PtVGeSi (Pm)

This crystal was modelled from PtNiGeSi (Pm; itself made from NiSi by substitution) by replacing Ni by V.

Quantum ESPRESSO relaxed the cell in PBEsol, with GBRV 1.5 ultrasoft PBEsol pseudopotentials, cutoffs of 45 Ry for the orbitals and 360 Ry for the density, and Gaussian smearing of 0.1 eV. That geometry also served for r2SCAN (VASP). A copy was also relaxed with the machine-learned potential PET-OMat-S and PBE (VASP).

Computing times, on virtual CPUs of a shared server
Method | k-points | One run
PBEsol (Quantum ESPRESSO) | 7×10×6 | 3.3 min on 8 CPUs
PBE (VASP) | 7×10×6 | not given
r2SCAN (VASP) | 7×10×6 | not given
PET-OMat-S | n/a | 1.1 s on 1 CPU
One run is the wall time to compute the 8-atom cell from scratch, at fixed geometry with those k-points, plus any analysis of its bands, orbitals and charges, which differs between methods.

The density of states is a broadened average over interpolated bands, and can be 20% or more from the value at the Fermi level itself.

data_PtVGeSi
_symmetry_space_group_name_H-M 'Pm'
_symmetry_Int_Tables_number 6
_cell_length_a 5.701
_cell_length_b 3.253
_cell_length_c 6.38
_cell_angle_alpha 90
_cell_angle_beta 91.05
_cell_angle_gamma 90
loop_
_atom_site_label
_atom_site_fract_x
_atom_site_fract_y
_atom_site_fract_z
Si1 0.1709 0 0.5751
Si2 0.3293 0.5 0.0519
V1 0.4734 0 0.3041
V2 0.0407 0 0.2019
Ge1 0.8133 0.5 0.4189
Ge2 0.684 0 0.9504
Pt1 0.4865 0.5 0.6794
Pt2 0.0019 0.5 0.8183

Method | Formation energy (eV/atom) | Volume per atom (Å³) | Bulk modulus (GPa) | Density of states at E_F (states/eV per atom)
PBEsol | −0.437 | 14.79 | n/a | 0.62
PET-OMat-S | −0.384 | 15.33 | 146 | n/a
r2SCAN | n/a | n/a | n/a | 0.55
PBE | −0.387 | 15.39 | n/a | 0.64

It has no band gap in PBEsol, and the states at the Fermi level are mainly V d.

At 0 K, PET-OMat-S finds no imaginary vibration in a supercell of 16 atoms.